Relaxed structures: Ni3Sn2

Films of Ni3Sn2 with (100) faces were cut to different thicknesses. Each has the bulk's composition, and bare surfaces. The in-plane lattice was held at the bulk's, and all atoms relaxed.

Ni3Sn2 (Pnma), relaxed in PBEsol:
{"group": "Pnma", "cell": {"a": 7.06, "b": 5.147, "c": 8.069}, "sites": [["Ni", "4c", 0.0922, 0.25, 0.6271], ["Ni", "8d", 0.2339, 0.5046, 0.3753], ["Sn", "4c", 0.0596, 0.75, 0.0949], ["Sn", "4c", 0.0974, 0.75, 0.6419]]}

The (100) surface of Ni3Sn2 (Pnma), 3.5 Å film, relaxed in PBEsol:
10
Lattice="5.147 0 0 0 8.069 0 0 0 15.6889" pbc="T T F"
Sn 3.86 0.899 6.418
Sn 3.86 5.038 6.926
Ni 1.287 5.074 6.886
Ni 2.576 3.025 7.848
Ni 5.145 3.025 7.848
Ni 0.002 7.059 7.841
Ni 2.571 7.059 7.841
Sn 1.287 1.003 8.762
Ni 3.86 1.04 8.803
Sn 1.287 4.934 9.271

The (100) surface of Ni3Sn2 (Pnma), 7.1 Å film, relaxed in PBEsol:
20
Lattice="5.147 0 0 0 8.069 0 0 0 19.2192" pbc="T T F"
Sn 3.86 0.93 6.539
Sn 3.86 5.123 6.802
Ni 1.287 5.141 6.908
Ni 2.575 3.054 7.721
Ni 5.146 3.054 7.721
Ni 2.577 7.029 7.976
Ni 5.143 7.029 7.976
Sn 1.287 1.119 8.78
Ni 3.86 0.967 9.024
Sn 1.287 4.795 9.281
Sn 3.86 3.274 9.938
Ni 1.287 7.102 10.195
Sn 3.86 6.95 10.439
Ni 0.004 1.04 11.243
Ni 2.57 1.04 11.243
Ni 0.001 5.015 11.498
Ni 2.572 5.015 11.498
Ni 3.86 2.928 12.311
Sn 1.287 2.946 12.417
Sn 1.287 7.139 12.68

The (100) surface of Ni3Sn2 (Pnma), 10.6 Å film, relaxed in PBEsol:
30
Lattice="5.147 0 0 0 8.069 0 0 0 22.7494" pbc="T T F"
Sn 3.86 0.914 6.493
Sn 3.86 5.114 6.799
Ni 1.287 5.115 6.924
Ni 2.591 3.065 7.774
Ni 5.129 3.065 7.774
Ni 0.013 7.025 7.939
Ni 2.56 7.025 7.939
Sn 1.287 1.092 8.74
Ni 3.86 1.004 8.985
Sn 1.287 4.765 9.303
Sn 3.86 3.233 10.048
Ni 1.287 7.07 10.24
Sn 3.86 6.901 10.261
Ni 0.003 1.008 11.218
Ni 2.57 1.008 11.218
Ni 2.577 5.043 11.531
Ni 5.144 5.043 11.531
Sn 1.287 2.867 12.489
Ni 3.86 3.036 12.509
Sn 1.287 7.268 12.702
Sn 3.86 0.73 13.447
Ni 1.287 5.038 13.765
Sn 3.86 5.127 14.01
Ni 2.587 2.991 14.81
Ni 5.134 2.991 14.81
Ni 0.018 7.099 14.976
Ni 2.556 7.099 14.976
Ni 3.86 1.081 15.825
Sn 1.287 1.08 15.95
Sn 1.287 4.948 16.256

The (100) surface of Ni3Sn2 (Pnma), 14.1 Å film, relaxed in PBEsol:
40
Lattice="5.147 0 0 0 8.069 0 0 0 26.2797" pbc="T T F"
Sn 3.86 0.943 6.512
Sn 3.86 5.134 6.811
Ni 1.287 5.149 6.912
Ni 2.589 3.084 7.773
Ni 5.131 3.084 7.773
Ni 0.01 7.055 7.948
Ni 2.563 7.055 7.948
Sn 1.287 1.119 8.763
Ni 3.86 1.028 8.999
Sn 1.287 4.806 9.281
Sn 3.86 3.271 10.035
Sn 3.86 6.925 10.278
Ni 1.287 7.104 10.251
Ni 2.585 1.011 11.256
Ni 5.136 1.011 11.256
Ni 0.014 5.06 11.518
Ni 2.559 5.06 11.518
Sn 1.287 2.899 12.433
Ni 3.86 2.996 12.488
Sn 1.287 7.303 12.718
Sn 3.86 0.766 13.561
Ni 1.287 5.073 13.792
Sn 3.86 5.17 13.847
Ni 2.588 3.009 14.762
Ni 5.133 3.009 14.762
Ni 0.012 7.058 15.024
Ni 2.562 7.058 15.024
Ni 3.86 0.965 16.029
Sn 1.287 1.144 16.002
Sn 1.287 4.798 16.244
Sn 3.86 3.263 16.999
Ni 1.287 7.041 17.281
Sn 3.86 6.95 17.517
Ni 2.584 1.014 18.331
Ni 5.137 1.014 18.331
Ni 0.016 4.985 18.506
Ni 2.558 4.985 18.506
Ni 3.86 2.92 19.368
Sn 1.287 2.935 19.468
Sn 1.287 7.126 19.768
